Relaxed structures: PbTe2

In PbTe2, every Pb atom was replaced by Si, Ge or Sn. Each began in the structure of PbTe2, and the atoms and the lattice relaxed within its symmetry.

PbTe2 (Pa-3), relaxed in r2SCAN (VASP):
{"group": "Pa-3", "cell": {"a": 7.743}, "sites": [["Pb", "4a", 0, 0, 0], ["Te", "8c", 0.1029, 0.6029, 0.8971]]}

PbTe2 (Pa-3), relaxed in SG4 (VASP):
{"group": "Pa-3", "cell": {"a": 7.605}, "sites": [["Pb", "4a", 0, 0, 0], ["Te", "8c", 0.1047, 0.6047, 0.8953]]}

SiTe2 (Pa-3), relaxed in r2SCAN (VASP):
{"group": "Pa-3", "cell": {"a": 6.8}, "sites": [["Si", "4a", 0, 0, 0], ["Te", "8c", 0.1427, 0.6427, 0.8573]]}

SiTe2 (Pa-3), relaxed in PBEsol (VASP):
{"group": "Pa-3", "cell": {"a": 6.721}, "sites": [["Si", "4a", 0, 0, 0], ["Te", "8c", 0.141, 0.641, 0.859]]}

GeTe2 (Pa-3), relaxed in r2SCAN (VASP):
{"group": "Pa-3", "cell": {"a": 7.207}, "sites": [["Ge", "4a", 0, 0, 0], ["Te", "8c", 0.1116, 0.6116, 0.8884]]}

GeTe2 (Pa-3), relaxed in PBEsol (VASP):
{"group": "Pa-3", "cell": {"a": 7.066}, "sites": [["Ge", "4a", 0, 0, 0], ["Te", "8c", 0.1151, 0.6151, 0.8849]]}

SnTe2 (Pa-3), relaxed in r2SCAN (VASP):
{"group": "Pa-3", "cell": {"a": 7.599}, "sites": [["Sn", "4a", 0, 0, 0], ["Te", "8c", 0.1056, 0.6056, 0.8944]]}

SnTe2 (Pa-3), relaxed in SG4 (VASP):
{"group": "Pa-3", "cell": {"a": 7.421}, "sites": [["Sn", "4a", 0, 0, 0], ["Te", "8c", 0.1089, 0.6089, 0.8911]]}

GeTe2 (Pa-3), held on the lattice of PbTe2, relaxed in r2SCAN (VASP):
{"group": "Pa-3", "cell": {"a": 7.743}, "sites": [["Ge", "4a", 0, 0, 0], ["Te", "8c", 0.1043, 0.6043, 0.8957]]}

GeTe2 (Pa-3), held on the lattice of PbTe2, relaxed in PBEsol (VASP):
{"group": "Pa-3", "cell": {"a": 7.627}, "sites": [["Ge", "4a", 0, 0, 0], ["Te", "8c", 0.106, 0.606, 0.894]]}
